Relaxed structures: Ti3VO8

One point defect at a time was put into Ti3VO8: Ti vacancy (site 2 of 2); O interstitial. The perfect cell has 36 atoms. Its lattice was held, and the atoms relaxed.

Ti3VO8 (Immm), spin-polarized, relaxed in PBEsol:
{"group": "Immm", "cell": {"a": 5.824, "b": 6.456, "c": 6.485}, "sites": [["O", "4g", 0, 0.1988, 0], ["O", "4h", 0, 0.303, 0.5], ["O", "8m", 0.2438, 0.5, 0.1945], ["Ti", "2c", 0, 0, 0.5], ["Ti", "4e", 0.2497, 0.5, 0.5], ["V", "2d", 0, 0.5, 0]]}

A neutral Ti vacancy (site 2 of 2) in Ti3VO8 (Immm), 36-atom cell, spin-polarized, relaxed in PBEsol:
35
Lattice="0 0 -6.4564 0 6.4853 0 8.7363 -3.2427 3.2282" pbc="T T T"
O 2.751 0 -5.044
O 2.881 3.243 -4.509
O 4.449 -1.272 -3.228
O 7.24 -1.285 -3.228
V 0.092 0 -3.228
Ti 3.091 0 -3.228
V 5.977 0 -3.228
O 1.291 1.262 -3.228
O 4.449 1.272 -3.228
O 7.24 1.285 -3.228
Ti 1.349 3.243 -3.228
Ti 4.35 3.243 -3.228
Ti 7.327 3.243 -3.228
O 1.291 5.223 -3.228
O 5.799 3.243 -1.952
O 2.881 3.243 -1.948
O 8.654 3.243 -1.891
O 2.751 0 -1.412
O 5.954 0 -1.425
O 8.719 0 -1.277
O 7.276 -1.975 0
Ti 1.676 0 0
Ti 7.094 0 0
O 1.45 1.954 0
O 4.273 2.019 0
O 7.276 1.975 0
Ti 0.172 3.243 0
V 3.138 3.243 0
Ti 5.884 3.243 0
O 1.45 4.531 0
O 4.273 4.466 0
O 8.719 0 1.277
O 5.954 0 1.425
O 8.654 3.243 1.891
O 5.799 3.243 1.952

A neutral O interstitial in Ti3VO8 (Immm), 36-atom cell, spin-polarized, relaxed in PBEsol:
37
Lattice="0 0 -6.4564 0 6.4853 0 8.7363 -3.2427 3.2282" pbc="T T T"
Ti 0.016 2.897 -6.292
O 2.939 0.029 -5.077
O 0.729 1.54 -4.894
O 2.917 3.208 -4.551
V 0.058 0.215 -3.504
Ti 1.381 3.029 -3.489
Ti 7.293 3.144 -3.422
O 7.203 1.116 -3.337
Ti 4.376 3.343 -3.335
O 1.376 5.231 -3.251
O 7.238 -1.355 -3.193
O 4.467 -1.251 -3.217
O 4.457 1.251 -3.171
Ti 2.815 -0.196 -3.013
V 5.766 0.136 -3.033
O 1.598 1.235 -2.859
O 8.539 2.803 -1.983
O 5.816 3.21 -2.012
O 2.911 3.422 -2.043
O 0.046 3.19 -1.947
O 5.828 0.029 -1.282
O 8.563 0.322 -1.25
O 0.071 0.053 -1.202
O 2.914 -0.118 -1.14
O 1.725 2.027 -0.336
V 2.874 3.449 -0.252
O 7.333 -1.925 -0.06
O 4.356 2.002 -0.055
Ti 5.859 3.238 -0.144
O 1.529 4.469 0.037
O 4.322 4.486 -0.022
Ti 4.319 0.139 0.132
O 7.308 2.085 0.133
Ti 1.405 0.166 0.226
Ti 7.325 0.159 0.224
O 5.79 -0.038 1.293
O 5.782 3.251 1.903
